Nb5Ni3 (P4/mmm)

Nb5Ni3 was built from Ti5Ni3 (P4/mmm) by replacing Ti by Nb.

How was it computed?
We optimised the atoms and lattice with plane-wave r2SCAN in VASP, keeping the symmetry. We then ran HLE17 (VASP) on the result. For comparison we relaxed it with PBEsol (GPAW).

Computing times, on virtual CPUs of a shared Intel Xeon server
Method | k-points | One run
r2SCAN (VASP) | 12×12×3 | not given
PBEsol (GPAW) | 12×12×3 | 90 s on 6 CPUs
HLE17 (VASP) | 12×12×3 | not given
One run is the wall time to compute the 8-atom cell from scratch, at fixed geometry with those k-points, plus any analysis of its bands, orbitals and charges, which differs between methods.

The cell's proportions changed by 35% as it relaxed. A machine-learned potential finds that this structure, once disturbed, distorts and gains at least 7 meV per atom. The properties listed below are for a state with no moment on Ni. HLE17 is the meta-GGA TPSS with its exchange raised by a quarter and its correlation halved, for band gaps. The density of states is a broadened average over interpolated bands, and can be 20% or more from the value at the Fermi level itself.

What does the calculation predict?
Property | Method and value
Formation energy (eV/atom) | r2SCAN gives −0.099, PBEsol gives −0.128
Volume per atom (Å³) | r2SCAN gives 15.03, PBEsol gives 14.71
Density of states at E_F (states/eV per atom) | r2SCAN gives 0.83, PBEsol gives 0.84, HLE17 gives 0.91

It has no band gap in r2SCAN, and the states at the Fermi level are mainly Nb d and Ni d. The machine-learned potential SevenNet-0 has no result, as it relaxes the crystal to another structure.

Where are the atoms?
Tetragonal, P4/mmm (No. 123), with a = 2.740 Å, c = 16.021 Å
Nb 1a (0, 0, 0), 2g (0, 0, 0.2342), 2h (1/2, 1/2, 0.3834)
Ni 1b (0, 0, 1/2), 2h (1/2, 1/2, 0.1169)